Al5GaNP2As3 (Cm)

Al5GaNP2As3 was modelled from Ga6NP2As3 (Cm; itself made from GaP by substitution) by replacing 83.3% of the Ga by Al in an ordered pattern.

Method
We optimised the atoms and lattice with plane-wave r2SCAN in our DFT code, keeping the symmetry. For comparison we relaxed it with LDA (our DFT code) and the machine-learned potential PET-MAD-S 1.6.

Computing times, on virtual CPUs of a shared Intel Xeon (Granite Rapids) server
Method | k-points | One run
r2SCAN (our DFT code) | 7×7×3 | 2.3 min on 2 CPUs
r2SCAN (VASP) | 7×7×3 | not given
LDA (our DFT code) | 7×7×3 | 2.6 min on 1 CPU
PET-MAD-S 1.6 | n/a | under 1 s on 1 CPU
One run is the wall time to compute the 12-atom cell from scratch, at fixed geometry with those k-points, plus any analysis of its bands, orbitals and charges, which differs between methods.

The formation energy's elemental references include orthorhombic P.

Structure
data_Al5GaNP2As3
_symmetry_space_group_name_H-M 'Cm'
_symmetry_Int_Tables_number 8
_cell_length_a 14.139
_cell_length_b 3.843
_cell_length_c 9.077
_cell_angle_alpha 90
_cell_angle_beta 105.91
_cell_angle_gamma 90
loop_
_atom_site_label
_atom_site_fract_x
_atom_site_fract_y
_atom_site_fract_z
N1 0.7638 0 0.8908
P1 0.4775 0 0.8414
P2 0.8185 0 0.5247
Ga1 0.278 0 0.0166
Al1 0.8716 0 0.7967
Al2 0.6319 0 0.755
Al3 0.2266 0 0.442
Al4 0.9418 0 0.4001
Al5 0.5535 0 0.1003
As1 0.1574 0 0.1639
As2 0.1038 0 0.5848
As3 0.4277 0 0.2316

Properties
Property | r2SCAN | LDA | PET-MAD-S 1.6
Band gap (eV) | 0.43 | 0.05 | n/a
Formation energy (eV/atom) | −0.585 | −0.486 | −0.570
Volume per atom (Å³) | 19.76 | 19.20 | 19.81
Harmonic-mean electron mass (m_e) | 0.165 | n/a | n/a

In r2SCAN the gap is direct; the valence edge is mainly As p and P p.

Stability
At 0 K, PET-MAD-S 1.6 finds it unstable, with imaginary vibration at the zone centre (down to 46i cm⁻¹). Its r2SCAN energy of mixing from Ga6NP2As3 and Al6NP2As3 in the Cm structure is +24 meV/atom.